Relaxed structures: HfCoIr2Si4

Biaxial strain was applied to HfCoIr2Si4 in the (001) plane. Positive strain is tensile. Indices refer to the conventional cell of the ordered crystal (Pm). The atoms and the rest of the lattice relaxed, so that the only stress is the imposed one.

HfCoIr2Si4 (Pm), -3% biaxial strain in the (001) plane, relaxed in PBEsol (VASP):
{"group": "Pm", "cell": {"a": 5.326, "b": 3.562, "c": 5.95, "beta": 101.49}, "sites": [["Co", "1a", 0.0459, 0, 0.1741], ["Hf", "1a", 0.5821, 0, 0.4145], ["Ir", "1b", 0.4298, 0.5, 0.7316], ["Ir", "1b", 0.9369, 0.5, 0.7638], ["Si", "1a", 0.1312, 0, 0.5792], ["Si", "1a", 0.6761, 0, 0.9284], ["Si", "1b", 0.3038, 0.5, 0.1003], ["Si", "1b", 0.8943, 0.5, 0.308]]}

HfCoIr2Si4 (Pm), -1.5% biaxial strain in the (001) plane, relaxed in PBEsol (VASP):
{"group": "Pm", "cell": {"a": 5.408, "b": 3.617, "c": 5.847, "beta": 101.43}, "sites": [["Co", "1a", 0.0432, 0, 0.1739], ["Hf", "1a", 0.5811, 0, 0.4079], ["Ir", "1b", 0.4318, 0.5, 0.7341], ["Ir", "1b", 0.9381, 0.5, 0.761], ["Si", "1a", 0.1349, 0, 0.5828], ["Si", "1a", 0.678, 0, 0.9236], ["Si", "1b", 0.2967, 0.5, 0.1049], ["Si", "1b", 0.8962, 0.5, 0.3119]]}

HfCoIr2Si4 (Pm), +1.5% biaxial strain in the (001) plane, relaxed in PBEsol (VASP):
{"group": "Pm", "cell": {"a": 5.573, "b": 3.727, "c": 5.666, "beta": 101.4}, "sites": [["Co", "1a", 0.0395, 0, 0.1733], ["Hf", "1a", 0.5774, 0, 0.3924], ["Ir", "1b", 0.4361, 0.5, 0.7426], ["Ir", "1b", 0.9429, 0.5, 0.7613], ["Si", "1a", 0.1418, 0, 0.5903], ["Si", "1a", 0.6844, 0, 0.9102], ["Si", "1b", 0.2827, 0.5, 0.1161], ["Si", "1b", 0.8952, 0.5, 0.3139]]}

HfCoIr2Si4 (Pm), +3% biaxial strain in the (001) plane, relaxed in PBEsol (VASP):
{"group": "Pm", "cell": {"a": 5.562, "b": 3.782, "c": 5.655, "beta": 101.26}, "sites": [["Co", "1a", 0.1732, 0, 0.0378], ["Hf", "1a", 0.3768, 0, 0.5717], ["Ir", "1b", 0.7542, 0.5, 0.441], ["Ir", "1b", 0.7634, 0.5, 0.9468], ["Si", "1a", 0.5948, 0, 0.1477], ["Si", "1a", 0.8992, 0, 0.6907], ["Si", "1b", 0.1249, 0.5, 0.2726], ["Si", "1b", 0.3136, 0.5, 0.8916]]}

HfCoIr2Si4 (Pm), +3% biaxial strain in the (001) plane, other dimensions held, relaxed in PBEsol (VASP):
{"group": "Pm", "cell": {"a": 5.655, "b": 3.782, "c": 5.763, "beta": 101.76}, "sites": [["Co", "1a", 0.0366, 0, 0.1789], ["Hf", "1a", 0.5712, 0, 0.3838], ["Ir", "1b", 0.4414, 0.5, 0.7508], ["Ir", "1b", 0.9461, 0.5, 0.7586], ["Si", "1a", 0.147, 0, 0.5927], ["Si", "1a", 0.6912, 0, 0.9022], ["Si", "1b", 0.2718, 0.5, 0.1136], ["Si", "1b", 0.8947, 0.5, 0.3195]]}
